Relaxed structures: CaNi2P2

A uniaxial stress strained CaNi2P2 along [001]. Positive strain is tensile. Indices refer to the conventional cell of the ordered crystal (I4/mmm). The atoms and the rest of the lattice relaxed, so that the only stress is the imposed one.

CaNi2P2 (I4/mmm), +1.2% uniaxial strain along [001], relaxed in PBEsol (Quantum ESPRESSO):
{"group": "I4/mmm", "cell": {"a": 3.849, "c": 9.37}, "sites": [["Ca", "2a", 0, 0, 0], ["Ni", "4d", 0, 0.5, 0.25], ["P", "4e", 0, 0, 0.3763]]}

CaNi2P2 (I4/mmm), +1.2% uniaxial strain along [001], relaxed in PBE (CP2K):
{"group": "I4/mmm", "cell": {"a": 3.905, "c": 9.46}, "sites": [["Ca", "2a", 0, 0, 0], ["Ni", "4d", 0, 0.5, 0.25], ["P", "4e", 0, 0, 0.3758]]}

CaNi2P2 (I4/mmm), +2.4% uniaxial strain along [001], relaxed in PBEsol (Quantum ESPRESSO):
{"group": "I4/mmm", "cell": {"a": 3.838, "c": 9.481}, "sites": [["Ca", "2a", 0, 0, 0], ["Ni", "4d", 0, 0.5, 0.25], ["P", "4e", 0, 0, 0.3763]]}

CaNi2P2 (I4/mmm), +2.4% uniaxial strain along [001], relaxed in PBE (CP2K):
{"group": "I4/mmm", "cell": {"a": 3.894, "c": 9.573}, "sites": [["Ca", "2a", 0, 0, 0], ["Ni", "4d", 0, 0.5, 0.25], ["P", "4e", 0, 0, 0.3757]]}

CaNi2P2 (I4/mmm), +3.6% uniaxial strain along [001], relaxed in PBEsol (Quantum ESPRESSO):
{"group": "I4/mmm", "cell": {"a": 3.825, "c": 9.592}, "sites": [["Ca", "2a", 0, 0, 0], ["Ni", "4d", 0, 0.5, 0.25], ["P", "4e", 0, 0, 0.3762]]}

CaNi2P2 (I4/mmm), +3.6% uniaxial strain along [001], relaxed in PBE (CP2K):
{"group": "I4/mmm", "cell": {"a": 3.884, "c": 9.685}, "sites": [["Ca", "2a", 0, 0, 0], ["Ni", "4d", 0, 0.5, 0.25], ["P", "4e", 0, 0, 0.3753]]}

CaNi2P2 (I4/mmm), +3.6% uniaxial strain along [001], other dimensions held, relaxed in PBEsol (Quantum ESPRESSO):
{"group": "I4/mmm", "cell": {"a": 3.862, "c": 9.592}, "sites": [["Ca", "2a", 0, 0, 0], ["Ni", "4d", 0, 0.5, 0.25], ["P", "4e", 0, 0, 0.375]]}

CaNi2P2 (I4/mmm), +3.6% uniaxial strain along [001], other dimensions held, relaxed in PBE (CP2K):
{"group": "I4/mmm", "cell": {"a": 3.917, "c": 9.685}, "sites": [["Ca", "2a", 0, 0, 0], ["Ni", "4d", 0, 0.5, 0.25], ["P", "4e", 0, 0, 0.3742]]}
